Computed properties of MgNb2Se6 (P42/mnm)

MgNb2Se6 was modelled from MgNb2O6 (P42/mnm; itself made from MgTa2O6 by substitution) by replacing O by Se.

How was it computed?
PBE: plane-wave DFT (Quantum ESPRESSO), gave the structure
SevenNet-0: machine-learned potential, relaxed for itself
LAK: meta-GGA DFT (VASP), at the PBE geometry

Computing times, on virtual CPUs of a shared server
Method | k-points | One run
PBE (Quantum ESPRESSO) | 5×5×3 | 2.6 min on 8 CPUs
LAK (VASP) | 5×5×3 | not given
SevenNet-0 | n/a | under 1 s on 1 CPU
One run is the wall time to compute the 18-atom cell from scratch, at fixed geometry with those k-points, plus any analysis of its bands, orbitals and charges, which differs between methods.

A machine-learned potential finds that this structure, once disturbed, distorts and gains at least 44 meV per atom. The density of states is a broadened average over interpolated bands, and can be 20% or more from the value at the Fermi level itself.

What does the calculation predict?
Method | Formation energy (eV/atom) | Volume per atom (Å³) | Density of states within 0.4 eV of E_F (states/eV per atom)
PBE | −0.652 | 24.81 | 0.37
SevenNet-0 | −0.665 | 25.02 | n/a
LAK | n/a | n/a | 0.25

It has no band gap in PBE, and the states at the Fermi level are mainly Se p and Nb d.

What is known of its stability?
At 0 K, SevenNet-0 finds it unstable, with imaginary vibration at the zone centre (down to 53i cm⁻¹).

Where are the atoms?
The crystal is tetragonal (P42/mnm). Its primitive cell in POSCAR format:
MgNb2Se6
1.0
6.3483 0 0
0 6.3483 0
0 0 11.0813
Se Mg Nb
12 2 4
Direct
0.7036 0.7036 0.6754
0.2964 0.2964 0.6754
0.7036 0.7036 0.3246
0.2036 0.7964 0.1754
0.7964 0.2036 0.1754
0.7964 0.2036 0.8246
0.3037 0.3037 0
0.1963 0.8037 0.5
0.8037 0.1963 0.5
0.6963 0.6963 0
0.2964 0.2964 0.3246
0.2036 0.7964 0.8246
0 0 0
0.5 0.5 0.5
0.5 0.5 0.8322
0 0 0.3322
0.5 0.5 0.1678
0 0 0.6678